Computed properties of Hf3Ti5N8 (Pmmm)

The starting structure is that of TiN (Fm-3m), with 3/8 of the Ti replaced by Hf in one ordered arrangement.

Quantum ESPRESSO relaxed the cell in PBE, with GBRV 1.5 ultrasoft PBE pseudopotentials, cutoffs of 45 Ry for the orbitals and 360 Ry for the density, and Gaussian smearing of 0.1 eV. A copy was also relaxed with the machine-learned potential PET-OMAD-S.

Computing times, on virtual CPUs of a shared server
Method | k-points | One run
PBE (Quantum ESPRESSO) | 7×7×4 | 4 min on 8 CPUs
PET-OMAD-S | n/a | under 1 s on 1 CPU
One run is the wall time to compute the 16-atom cell from scratch, at fixed geometry with those k-points, plus any analysis of its bands, orbitals and charges, which differs between methods.

The density of states is a broadened average over interpolated bands, and can be 20% or more from the value at the Fermi level itself. The k-mesh alone can make changes of about 3% in the density of states, so its trend here is hardly resolved.

Orthorhombic, Pmmm (No. 47), with a = 4.379 Å, b = 4.385 Å, c = 8.771 Å
N 2t (1/2, 1/2, 0.253), 1d (1/2, 0, 1/2), 2q (0, 0, 0.252), 1e (0, 1/2, 0), 1b (1/2, 0, 0), 1g (0, 1/2, 1/2)
Ti 1a (0, 0, 0), 2r (0, 1/2, 0.262), 1h (1/2, 1/2, 1/2), 1c (0, 0, 1/2)
Hf 2s (1/2, 0, 0.254), 1f (1/2, 1/2, 0)

Property | Method and value
Formation energy (eV/atom) | PBE gives −1.710, PET-OMAD-S gives −1.928
Volume per atom (Å³) | PBE gives 10.53, PET-OMAD-S gives 10.19
Bulk modulus (GPa) | PET-OMAD-S gives 260
Density of states within 0.4 eV of E_F (states/eV per atom) | PBE gives 0.42

It has no band gap in PBE, and the states at the Fermi level are mainly Ti d.

At 0 K, PET-OMAD-S finds no imaginary vibration in a supercell of 64 atoms.